Relaxed structures: Ge2Sc2Se5

Sheets with different numbers of (0001) layers were taken from layered Ge2Sc2Se5, stacked as in the bulk. Indices refer to the conventional cell of the ordered crystal (P-3m1). Each sheet stands free in vacuum, and its atoms and in-plane lattice relaxed.

A sheet of Ge2Sc2Se5 (P-3m1), 1 layer, relaxed in rev-vdW-DF2 (Quantum ESPRESSO):
9
Lattice="3.9119 0 0 -1.9559 3.3878 0 0 0 25.8108" pbc="T T F"
Se 0 2.259 6.497
Sc 0 0 7.807
Se 1.956 1.129 9.581
Ge 0 2.259 11.262
Se 0 0 12.905
Ge 1.956 1.129 14.549
Se 0 2.259 16.23
Sc 0 0 18.004
Se 1.956 1.129 19.314

A sheet of Ge2Sc2Se5 (P-3m1), 2 layers, relaxed in rev-vdW-DF2 (Quantum ESPRESSO):
18
Lattice="3.9139 0 0 -1.957 3.3895 0 0 0 41.7455" pbc="T T F"
Se 0 2.26 6.496
Sc 0 0 7.805
Se 1.957 1.13 9.579
Ge 0 2.26 11.26
Se 0 0 12.899
Ge 1.957 1.13 14.537
Se 0 2.26 16.219
Sc 0 0 17.99
Se 1.957 1.13 19.304
Se 0 2.26 22.442
Sc 0 0 23.755
Se 1.957 1.13 25.526
Ge 0 2.26 27.209
Se 0 0 28.847
Ge 1.957 1.13 30.486
Se 0 2.26 32.167
Sc 0 0 33.941
Se 1.957 1.13 35.249
